Relaxed structures: FePS3

Biaxial strain was applied to FePS3 in the (001) plane. Positive strain is tensile. Indices refer to the conventional cell of the ordered crystal (C2/m). The atoms and the rest of the lattice relaxed, so that the only stress is the imposed one.

FePS3 (C2/m), +0.75% biaxial strain in the (001) plane, spin-polarized, relaxed in rVV10:
{"group": "C2/m", "cell": {"a": 5.995, "b": 10.426, "c": 6.672, "beta": 107.61}, "sites": [["Fe", "4g", 0, 0.3278, 0], ["P", "4i", 0.057, 0, 0.1742], ["S", "4i", 0.2446, 0.5, 0.2446], ["S", "8j", 0.2497, 0.167, 0.2497]]}

FePS3 (C2/m), +1.5% biaxial strain in the (001) plane, spin-polarized, relaxed in rVV10:
{"group": "C2/m", "cell": {"a": 6.039, "b": 10.504, "c": 6.656, "beta": 107.71}, "sites": [["Fe", "4g", 0, 0.3287, 0], ["P", "4i", 0.0573, 0, 0.1745], ["S", "4i", 0.2463, 0.5, 0.2446], ["S", "8j", 0.2486, 0.1663, 0.2491]]}

FePS3 (C2/m), +2.25% biaxial strain in the (001) plane, spin-polarized, relaxed in rVV10:
{"group": "C2/m", "cell": {"a": 6.084, "b": 10.582, "c": 6.64, "beta": 107.8}, "sites": [["Fe", "4g", 0, 0.3297, 0], ["P", "4i", 0.0577, 0, 0.1748], ["S", "4i", 0.248, 0.5, 0.2447], ["S", "8j", 0.2477, 0.1657, 0.2484]]}

FePS3 (C2/m), +2.25% biaxial strain in the (001) plane, other dimensions held, spin-polarized, relaxed in rVV10:
{"group": "C2/m", "cell": {"a": 6.084, "b": 10.582, "c": 6.703, "beta": 107.83}, "sites": [["Fe", "4g", 0, 0.3302, 0], ["P", "4i", 0.058, 0, 0.1734], ["S", "4i", 0.2488, 0.5, 0.2434], ["S", "8j", 0.2482, 0.1656, 0.2465]]}
